Relaxed structures: SrNi2As2

In SrNi2As2, a fraction x of the Ni atoms was replaced by Cu. Every composition used one cell of 10 atoms with 4 of these sites, and the atoms and the lattice relaxed.

SrNi2As2 (Fmmm), relaxed in PBE (VASP):
{"group": "Fmmm", "cell": {"a": 5.879, "b": 5.891, "c": 10.576}, "sites": [["As", "8i", 0, 0, 0.359], ["Ni", "8f", 0.25, 0.25, 0.25], ["Sr", "4a", 0, 0, 0]]}

SrCuNiAs2 (F222), relaxed in PBE (VASP):
{"group": "F222", "cell": {"a": 5.924, "b": 5.927, "c": 10.655}, "sites": [["As", "8g", 0, 0, 0.3665], ["Cu", "4c", 0.25, 0.25, 0.25], ["Ni", "4d", 0.25, 0.25, 0.75], ["Sr", "4a", 0, 0, 0]]}

SrCu2As2 (Fmmm), relaxed in PBE (VASP):
{"group": "Fmmm", "cell": {"a": 5.94, "b": 5.956, "c": 11.029}, "sites": [["As", "8i", 0, 0, 0.3709], ["Cu", "8f", 0.25, 0.25, 0.25], ["Sr", "4a", 0, 0, 0]]}
